Relaxed structures: Pb2ZrTiO6

A uniaxial stress strained Pb2ZrTiO6 along [110]. Positive strain is tensile. The atoms and the rest of the lattice relaxed, so that the only stress is the imposed one.

Pb2ZrTiO6 (P4mm), -1% uniaxial strain along [110], relaxed in PBEsol (VASP):
{"group": "Cmm2", "cell": {"a": 5.592, "b": 5.649, "c": 8.483}, "sites": [["O", "2b", 0, 0.5, 0.5053], ["O", "2b", 0, 0.5, 0.9779], ["O", "4c", 0.25, 0.25, 0.2681], ["O", "4c", 0.25, 0.25, 0.7448], ["Pb", "2a", 0, 0, 0.4538], ["Pb", "2a", 0, 0, 0.9226], ["Ti", "2b", 0, 0.5, 0.7144], ["Zr", "2b", 0, 0.5, 0.2101]]}

Pb2ZrTiO6 (P4mm), -2% uniaxial strain along [110], relaxed in PBEsol (VASP):
{"group": "Cmm2", "cell": {"a": 5.536, "b": 5.646, "c": 8.571}, "sites": [["O", "2b", 0, 0.5, 0.5067], ["O", "2b", 0, 0.5, 0.9787], ["O", "4c", 0.25, 0.25, 0.2688], ["O", "4c", 0.25, 0.25, 0.7454], ["Pb", "2a", 0, 0, 0.4529], ["Pb", "2a", 0, 0, 0.922], ["Ti", "2b", 0, 0.5, 0.7132], ["Zr", "2b", 0, 0.5, 0.208]]}

Pb2ZrTiO6 (P4mm), -3% uniaxial strain along [110], relaxed in PBEsol (VASP):
{"group": "Cmm2", "cell": {"a": 5.479, "b": 5.64, "c": 8.678}, "sites": [["O", "2b", 0, 0.5, 0.5083], ["O", "2b", 0, 0.5, 0.9797], ["O", "4c", 0.25, 0.25, 0.2693], ["O", "4c", 0.25, 0.25, 0.7462], ["Pb", "2a", 0, 0, 0.4517], ["Pb", "2a", 0, 0, 0.9212], ["Ti", "2b", 0, 0.5, 0.712], ["Zr", "2b", 0, 0.5, 0.2058]]}

Pb2ZrTiO6 (P4mm), -3% uniaxial strain along [110], other dimensions held, relaxed in PBEsol (VASP):
{"group": "Cmm2", "cell": {"a": 5.479, "b": 5.649, "c": 8.411}, "sites": [["O", "2b", 0, 0.5, 0.5026], ["O", "2b", 0, 0.5, 0.9752], ["O", "4c", 0.25, 0.25, 0.2685], ["O", "4c", 0.25, 0.25, 0.744], ["Pb", "2a", 0, 0, 0.4575], ["Pb", "2a", 0, 0, 0.9259], ["Ti", "2b", 0, 0.5, 0.714], ["Zr", "2b", 0, 0.5, 0.2098]]}
